Relaxed structures: Pb2SnHgTe4

In Pb2SnHgTe4, every Hg atom was replaced by Mg, Zn or Cd. Each began in the structure of Pb2SnHgTe4, and the atoms and the lattice relaxed within its symmetry.

Pb2SnHgTe4 (R-3m), unstable to distortion according to a learned potential, relaxed in PBEsol (VASP):
{"group": "R-3m", "cell": {"a": 4.468, "c": 43.322}, "sites": [["Hg", "3a", 0, 0, 0], ["Pb", "6c", 0, 0, 0.252], ["Sn", "3b", 0, 0, 0.5], ["Te", "6c", 0, 0, 0.1256], ["Te", "6c", 0, 0, 0.3712]]}

Pb2SnMgTe4 (R-3m), relaxed in PBEsol (VASP):
{"group": "R-3m", "cell": {"a": 4.438, "c": 43.593}, "sites": [["Mg", "3a", 0, 0, 0], ["Pb", "6c", 0, 0, 0.2521], ["Sn", "3b", 0, 0, 0.5], ["Te", "6c", 0, 0, 0.1252], ["Te", "6c", 0, 0, 0.3694]]}

Pb2SnZnTe4 (R-3m), unstable to distortion according to a learned potential, relaxed in PBEsol (VASP):
{"group": "R-3m", "cell": {"a": 4.377, "c": 43.337}, "sites": [["Pb", "6c", 0, 0, 0.2538], ["Sn", "3b", 0, 0, 0.5], ["Te", "6c", 0, 0, 0.1245], ["Te", "6c", 0, 0, 0.3671], ["Zn", "3a", 0, 0, 0]]}

Pb2SnCdTe4 (R-3m), relaxed in PBEsol (VASP):
{"group": "R-3m", "cell": {"a": 4.459, "c": 43.462}, "sites": [["Cd", "3a", 0, 0, 0], ["Pb", "6c", 0, 0, 0.2518], ["Sn", "3b", 0, 0, 0.5], ["Te", "6c", 0, 0, 0.1254], ["Te", "6c", 0, 0, 0.3704]]}
